Relaxed structures: Zr3WN6

In Zr3WN6, a fraction x of the W atoms was replaced by Mo. Every composition used one cell of 20 atoms with 2 of these sites, and the atoms and the lattice relaxed.

Zr3WN6 (Cmc21), relaxed in HSE06 (VASP):
{"group": "Cmc2_1", "cell": {"a": 8.562, "b": 10.911, "c": 5.303}, "sites": [["N", "4a", 0, 0.2879, 0.7705], ["N", "4a", 0, 0.4568, 0.2776], ["N", "8b", 0.1616, 0.0186, 0.7203], ["N", "8b", 0.1631, 0.2297, 0.2445], ["W", "4a", 0, 0.2989, 0.4159], ["Zr", "4a", 0, 0.0949, 0.9985], ["Zr", "8b", 0.1954, 0.4043, 0.9445]]}

Zr6MoWN12 (Cm), relaxed in PBEsol (ABINIT):
{"group": "Cm", "cell": {"a": 10.822, "b": 8.525, "c": 5.289, "beta": 90.13}, "sites": [["Mo", "2a", 0.2009, 0.5, 0.0844], ["N", "2a", 0.0414, 0.5, 0.2241], ["N", "2a", 0.214, 0.5, 0.7298], ["N", "2a", 0.2859, 0, 0.226], ["N", "2a", 0.4586, 0, 0.7231], ["N", "4b", 0.0188, 0.1615, 0.2785], ["N", "4b", 0.2309, 0.1644, 0.7576], ["N", "4b", 0.2691, 0.3362, 0.2587], ["N", "4b", 0.4813, 0.3383, 0.7782], ["W", "2a", 0.2991, 0, 0.5824], ["Zr", "2a", 0.0952, 0, 0.0012], ["Zr", "2a", 0.4045, 0.5, 0.5013], ["Zr", "4b", 0.0959, 0.3064, 0.5552], ["Zr", "4b", 0.4041, 0.1942, 0.0547]]}

Zr3MoN6 (Cmc21), relaxed in PBEsol (ABINIT):
{"group": "Cmc2_1", "cell": {"a": 8.518, "b": 10.808, "c": 5.285}, "sites": [["Mo", "4a", 0, 0.2991, 0.4163], ["N", "4a", 0, 0.2856, 0.7713], ["N", "4a", 0, 0.4587, 0.2753], ["N", "8b", 0.1616, 0.0185, 0.7221], ["N", "8b", 0.164, 0.2312, 0.2417], ["Zr", "4a", 0, 0.0956, 0.9988], ["Zr", "8b", 0.1936, 0.4041, 0.9458]]}

Zr3MoN6 (Cmc21), relaxed in r2SCAN (VASP):
{"group": "Cmc2_1", "cell": {"a": 8.581, "b": 10.912, "c": 5.315}, "sites": [["Mo", "4a", 0, 0.2991, 0.4158], ["N", "4a", 0, 0.2867, 0.7693], ["N", "4a", 0, 0.4573, 0.2767], ["N", "8b", 0.1617, 0.0186, 0.721], ["N", "8b", 0.1629, 0.2306, 0.2442], ["Zr", "4a", 0, 0.0955, 0.9979], ["Zr", "8b", 0.1947, 0.404, 0.9454]]}
